Relaxed structures: In5AlP5As

One point defect at a time was put into In5AlP5As: Al-on-In antisite (site 5 of 5); O interstitial. The perfect cell has 36 atoms. Its lattice was held, and the atoms relaxed.

In5AlP5As (Cm), relaxed in HSE06 (our DFT code):
{"group": "Cm", "cell": {"a": 13.731, "b": 4.144, "c": 11.724, "beta": 115.2}, "sites": [["Al", "2a", 0.4995, 0.5, 0.4992], ["As", "2a", 0.1687, 0, 0.9588], ["In", "2a", 0.1644, 0.5, 0.8209], ["In", "2a", 0.166, 0.5, 0.3392], ["In", "2a", 0.3351, 0, 0.6609], ["In", "2a", 0.3382, 0, 0.1785], ["In", "2a", 0.4963, 0.5, 0.0007], ["P", "2a", 0.0009, 0.5, 0.1285], ["P", "2a", 0.1573, 0, 0.4616], ["P", "2a", 0.3355, 0.5, 0.7869], ["P", "2a", 0.3398, 0.5, 0.3074], ["P", "2a", 0.4984, 0, 0.6075]]}

In5AlP5As (Cm), relaxed in PBEsol (our DFT code):
{"group": "Cm", "cell": {"a": 13.683, "b": 4.132, "c": 11.676, "beta": 115.19}, "sites": [["Al", "2a", 0.4996, 0.5, 0.4994], ["As", "2a", 0.1687, 0, 0.9589], ["In", "2a", 0.1643, 0.5, 0.8208], ["In", "2a", 0.1661, 0.5, 0.3392], ["In", "2a", 0.3352, 0, 0.6608], ["In", "2a", 0.3382, 0, 0.1787], ["In", "2a", 0.4962, 0.5, 0.0007], ["P", "2a", 0.0008, 0.5, 0.1285], ["P", "2a", 0.1574, 0, 0.4616], ["P", "2a", 0.3354, 0.5, 0.7867], ["P", "2a", 0.3397, 0.5, 0.3073], ["P", "2a", 0.4984, 0, 0.6073]]}

In5AlP5As (Cm), relaxed in LDA (CP2K):
{"group": "Cm", "cell": {"a": 13.592, "b": 4.105, "c": 11.601, "beta": 115.19}, "sites": [["Al", "2a", 0.4997, 0.5, 0.4995], ["As", "2a", 0.1686, 0, 0.9589], ["In", "2a", 0.1642, 0.5, 0.8208], ["In", "2a", 0.1663, 0.5, 0.3393], ["In", "2a", 0.3353, 0, 0.6607], ["In", "2a", 0.338, 0, 0.1786], ["In", "2a", 0.4961, 0.5, 0.0007], ["P", "2a", 0.0009, 0.5, 0.1286], ["P", "2a", 0.1573, 0, 0.4616], ["P", "2a", 0.3353, 0.5, 0.7867], ["P", "2a", 0.34, 0.5, 0.3076], ["P", "2a", 0.4984, 0, 0.607]]}

A neutral Al-on-In antisite (site 5 of 5) in In5AlP5As (Cm), 36-atom cell, relaxed in HSE06 (our DFT code):
36
Lattice="6.8654 -6.2156 0.0003 6.8654 6.2156 0.0003 -4.9925 0 10.6081" pbc="T T T"
P 6.257 -4.129 1.351
P 6.233 0 1.359
P 6.257 4.129 1.351
In 3.762 -4.147 1.865
In 3.741 0 1.887
In 3.762 4.147 1.865
P 3.139 -2.075 3.265
P 10.01 0 3.252
P 3.139 2.075 3.265
In 7.456 -4.147 3.599
In 0.59 -2.069 3.598
In 7.453 0 3.596
P 6.715 -2.075 4.895
P -0.128 0 4.912
P 6.715 2.075 4.895
Al 4.365 -2.069 5.324
Al -2.494 0 5.3
Al 4.365 2.069 5.324
P 3.787 -4.154 6.457
P 3.787 4.154 6.457
P 3.879 0 6.564
In 8.131 -2.055 7.027
In 1.332 0 7.03
In 8.131 2.055 7.027
P 0.674 -2.071 8.352
P 7.397 0 8.368
P 0.674 2.071 8.352
In 5.018 -4.123 8.716
Al 5.031 0 8.707
In 5.018 4.123 8.716
As 4.437 -1.962 10.097
As 4.437 1.962 10.097
As -2.5 0 10.162
In 1.857 -2.054 10.599
In 8.644 0 10.598
In 1.857 2.054 10.599

A neutral Al-on-In antisite (site 5 of 5) in In5AlP5As (Cm), 36-atom cell, relaxed in PBEsol (our DFT code):
36
Lattice="6.8413 -6.1977 0.0021 6.8413 6.1977 0.0021 -4.9723 0 10.5646" pbc="T T T"
P 6.235 -4.117 1.348
P 6.235 4.117 1.348
P 6.211 0 1.356
In 3.748 -4.134 1.86
In 3.727 0 1.881
In 3.748 4.134 1.86
P 9.974 0 3.241
P 3.128 -2.069 3.252
P 3.128 2.069 3.252
In 0.59 -2.063 3.584
In 7.429 0 3.583
In 0.59 2.063 3.584
P 6.694 -2.069 4.877
P -0.125 0 4.893
P 6.694 2.069 4.877
Al 4.349 -2.063 5.306
Al -2.484 0 5.282
Al 4.349 2.063 5.306
P 3.775 -4.141 6.431
P 3.775 4.141 6.431
P 3.867 0 6.536
In 8.107 -2.049 7
In 1.331 0 7.002
In 8.107 2.049 7
P 0.673 -2.065 8.317
P 7.375 0 8.334
P 0.673 2.065 8.317
In 5.001 -4.111 8.682
Al 5.014 0 8.672
In 5.001 4.111 8.682
As 4.425 -1.957 10.06
As -2.489 0 10.121
As 4.425 1.957 10.06
In 1.851 -2.049 10.558
In 8.614 0 10.557
In 1.851 2.049 10.558

A neutral Al-on-In antisite (site 5 of 5) in In5AlP5As (Cm), 36-atom cell, relaxed in r2SCAN (our DFT code):
36
Lattice="6.8699 -6.2192 0.0001 6.8699 6.2192 0.0001 -4.9962 0 10.6177" pbc="T T T"
P 6.261 -4.131 1.352
P 6.237 0 1.36
P 6.261 4.131 1.352
In 3.762 -4.148 1.864
In 3.742 0 1.888
In 3.762 4.148 1.864
P 3.142 -2.076 3.271
P 10.018 0 3.257
P 3.142 2.076 3.271
In 0.591 -2.07 3.602
In 7.458 0 3.599
In 0.591 2.07 3.602
P 6.715 -2.076 4.9
P -0.132 0 4.917
P 6.715 2.076 4.9
Al 4.367 -2.07 5.329
Al -2.496 0 5.306
Al 4.367 2.07 5.329
P 3.791 -4.156 6.46
P 3.791 4.156 6.46
P 3.884 0 6.57
In 8.138 -2.056 7.032
In 1.333 0 7.035
In 8.138 2.056 7.032
P 0.674 -2.072 8.359
P 7.398 0 8.375
P 0.674 2.072 8.359
In 5.02 -4.126 8.724
Al 5.033 0 8.716
In 5.02 4.126 8.724
As 4.441 -1.961 10.104
As 4.441 1.961 10.104
As -2.502 0 10.171
In 1.859 -2.055 10.608
In 8.649 0 10.606
In 1.859 2.055 10.608

A neutral Al-on-In antisite (site 5 of 5) in In5AlP5As (Cm), 36-atom cell, relaxed in LDA (CP2K):
36
Lattice="6.7962 -6.1569 0.0016 6.7962 6.1569 0.0016 -4.9402 0 10.4965" pbc="T T T"
P 6.193 -4.09 1.339
P 6.169 0 1.347
P 6.193 4.09 1.339
In 3.721 -4.106 1.846
In 3.721 4.106 1.846
In 3.701 0 1.867
P 3.109 -2.055 3.232
P 9.912 0 3.222
P 3.109 2.055 3.232
In 0.588 -2.05 3.561
In 7.383 0 3.56
In 0.588 2.05 3.561
P 6.647 -2.056 4.845
P 6.647 2.056 4.845
P -0.126 0 4.861
Al -2.467 0 5.248
Al 4.32 -2.049 5.271
Al 4.32 2.049 5.271
P 3.752 -4.114 6.386
P 3.752 4.114 6.386
P 3.844 0 6.494
In 8.055 -2.035 6.954
In 1.323 0 6.955
In 8.055 2.035 6.954
P 0.668 -2.051 8.263
P 7.322 0 8.28
P 0.668 2.051 8.263
In 4.966 -4.084 8.626
Al 4.979 0 8.617
In 4.966 4.084 8.626
As 4.394 -1.942 9.994
As 4.394 1.942 9.994
As -2.474 0 10.055
In 1.838 -2.036 10.49
In 8.556 0 10.488
In 1.838 2.036 10.49

A neutral O interstitial in In5AlP5As (Cm), 36-atom cell, relaxed in HSE06 (our DFT code):
37
Lattice="6.8654 -6.2156 0.0003 6.8654 6.2156 0.0003 -4.9925 0 10.6081" pbc="T T T"
In 13.653 -0.018 0.015
P 6.257 -0.068 1.312
P 6.254 4.091 1.324
P 6.23 -4.164 1.355
In 3.785 -0.076 1.884
In 10.61 2.012 1.852
In 3.789 4.061 1.869
P 3.13 -2.141 3.229
P 10.068 -0.075 3.224
P 3.142 1.979 3.198
In 7.543 -0.136 3.507
In 0.607 1.982 3.576
In 7.449 4.058 3.565
P 6.82 1.908 4.78
P 6.735 -2.15 4.855
P -0.156 -0.078 4.866
Al 4.482 1.756 5.123
Al 4.364 -6.102 5.295
Al 4.377 -2.144 5.252
O 4.25 3.193 6.002
P 3.813 -0.139 6.407
P 3.787 -4.113 6.462
P 3.709 4.507 6.701
In 8.063 -2.023 7.034
In 1.3 -0.037 6.961
In 8.121 2.05 6.968
P 0.644 -2.091 8.311
P 0.693 2.044 8.303
P 7.492 0.035 8.374
In 5.049 -4.124 8.695
In 4.987 0.014 8.683
In -1.839 -1.951 8.859
As 4.379 2.084 10.14
As 4.407 -2.064 10.158
As -2.492 0.101 10.245
In 1.83 -2.132 10.556
In 1.815 2.022 10.581

A neutral O interstitial in In5AlP5As (Cm), 36-atom cell, relaxed in PBEsol (our DFT code):
37
Lattice="6.8413 -6.1977 0.0021 6.8413 6.1977 0.0021 -4.9723 0 10.5646" pbc="T T T"
In 13.593 -0.022 0.015
P 6.199 -4.154 1.346
P 6.229 -0.076 1.304
P 6.232 4.071 1.314
In 10.564 2.01 1.847
In 3.771 -0.064 1.904
In 3.776 4.046 1.86
P 3.109 -2.132 3.218
P 10.04 -0.078 3.208
P 3.118 1.991 3.209
In 7.529 -0.159 3.478
In 0.59 1.964 3.56
In 7.414 4.038 3.551
P 6.81 1.88 4.743
P 6.705 -2.152 4.829
P -0.163 -0.089 4.846
Al 4.482 1.756 5.11
Al 4.356 -2.129 5.235
Al 4.341 -6.069 5.279
O 4.377 3.225 5.992
P 3.763 -4.088 6.443
P 3.792 -0.128 6.387
P 3.713 4.503 6.683
In 1.289 -0.046 6.934
In 8.082 2.039 6.934
In 8.05 -2.043 6.988
P 0.624 -2.093 8.272
P 7.48 0.015 8.326
P 0.687 2.029 8.266
In 4.98 0.016 8.644
In 5.028 -4.103 8.661
In -1.844 -1.923 8.852
As 4.389 -2.049 10.121
As 4.365 2.078 10.097
As -2.487 0.129 10.23
In 1.814 -2.132 10.503
In 1.808 2.006 10.535

A neutral O interstitial in In5AlP5As (Cm), 36-atom cell, relaxed in r2SCAN (our DFT code):
37
Lattice="6.8699 -6.2192 0.0001 6.8699 6.2192 0.0001 -4.9962 0 10.6177" pbc="T T T"
In 13.66 -0.017 0.01
P 6.257 -0.069 1.308
P 6.258 4.092 1.319
P 6.231 -4.166 1.353
In 10.612 2.017 1.847
In 3.786 -0.063 1.902
In 3.79 4.065 1.866
P 3.129 -2.141 3.233
P 10.076 -0.074 3.223
P 3.144 1.996 3.224
In 7.55 -0.145 3.501
In 0.602 1.98 3.578
In 7.45 4.056 3.563
P 6.823 1.901 4.774
P 6.73 -2.154 4.854
P -0.163 -0.084 4.868
Al 4.492 1.759 5.141
Al 4.364 -6.11 5.295
Al 4.375 -2.15 5.256
O 4.309 3.181 6.065
P 3.815 -0.143 6.408
P 3.786 -4.121 6.463
P 3.719 4.511 6.709
In 8.074 -2.032 7.027
In 1.299 -0.04 6.963
In 8.12 2.05 6.967
P 0.636 -2.094 8.313
P 0.692 2.042 8.305
P 7.501 0.028 8.373
In 5.049 -4.122 8.701
In 4.992 0.018 8.685
In -1.847 -1.934 8.881
As 4.38 2.09 10.142
As 4.407 -2.059 10.164
As -2.494 0.118 10.27
In 1.827 -2.134 10.558
In 1.815 2.021 10.585

A neutral O interstitial in In5AlP5As (Cm), 36-atom cell, relaxed in LDA (CP2K):
37
Lattice="6.7962 -6.1569 0.0016 6.7962 6.1569 0.0016 -4.9402 0 10.4965" pbc="T T T"
In 13.502 -0.024 0.016
P 6.157 -4.128 1.339
P 6.184 -0.078 1.296
P 6.191 4.042 1.308
In 10.492 1.998 1.837
In 3.741 -0.063 1.892
In 3.75 4.018 1.851
P 3.087 -2.118 3.203
P 9.979 -0.078 3.192
P 3.098 1.977 3.195
In 7.483 -0.163 3.453
In 0.585 1.948 3.539
In 7.361 4.008 3.534
P 6.762 1.86 4.71
P 6.656 -2.139 4.797
P -0.169 -0.09 4.82
Al 4.454 1.751 5.077
Al 4.325 -2.109 5.202
Al 4.309 -6.025 5.251
O 4.379 3.228 5.925
P 3.769 -0.118 6.343
P 3.738 -4.055 6.398
P 3.691 4.477 6.635
In 8.002 -2.038 6.936
In 1.281 -0.045 6.89
In 8.027 2.024 6.887
P 0.616 -2.08 8.216
P 0.68 2.014 8.215
P 7.435 0.009 8.268
In 4.991 -4.075 8.606
In 4.95 0.013 8.587
In -1.837 -1.915 8.793
As 4.335 2.061 10.032
As 4.357 -2.035 10.057
As -2.473 0.125 10.162
In 1.799 -2.119 10.433
In 1.795 1.99 10.469
